Relaxed structures: Hf3Zr2C5

Shear strain was applied to Hf3Zr2C5 between [0001] and [1-100]. The strain is the decrease of the right angle between them, in hundredths of a radian. Indices refer to the conventional cell of the ordered crystal (R-3m). On the cubic axes of the simpler crystal in which Zr and Hf aren't told apart, [0001] is of the type <111> and [1-100] is of the type <211>. Only the atoms relaxed in the strained cells.

Hf3Zr2C5 (R-3m), +1.8% shear strain between [0001] and [1-100], relaxed in PBEsol (VASP):
{"group": "C2/m", "cell": {"a": 5.673, "b": 3.275, "c": 13.47, "beta": 97.04}, "sites": [["C", "2d", 0, 0.5, 0.5], ["C", "4i", 0.0987, 0, 0.2968], ["C", "4i", 0.1996, 0.5, 0.0991], ["Hf", "2a", 0, 0, 0], ["Hf", "4i", 0.1006, 0.5, 0.8018], ["Zr", "4i", 0.2005, 0, 0.6013]]}

Hf3Zr2C5 (R-3m), +3.6% shear strain between [0001] and [1-100], relaxed in PBEsol (VASP):
{"group": "C2/m", "cell": {"a": 5.674, "b": 3.275, "c": 13.438, "beta": 96.02}, "sites": [["C", "2d", 0, 0.5, 0.5], ["C", "4i", 0.0985, 0, 0.2968], ["C", "4i", 0.1995, 0.5, 0.0991], ["Hf", "2a", 0, 0, 0], ["Hf", "4i", 0.1007, 0.5, 0.8018], ["Zr", "4i", 0.2005, 0, 0.6013]]}

Hf3Zr2C5 (R-3m), +5.4% shear strain between [0001] and [1-100], relaxed in PBEsol (VASP):
{"group": "C2/m", "cell": {"a": 5.675, "b": 3.275, "c": 13.407, "beta": 95.01}, "sites": [["C", "2d", 0, 0.5, 0.5], ["C", "4i", 0.0983, 0, 0.2968], ["C", "4i", 0.1995, 0.5, 0.0991], ["Hf", "2a", 0, 0, 0], ["Hf", "4i", 0.1007, 0.5, 0.8017], ["Zr", "4i", 0.2006, 0, 0.6013]]}
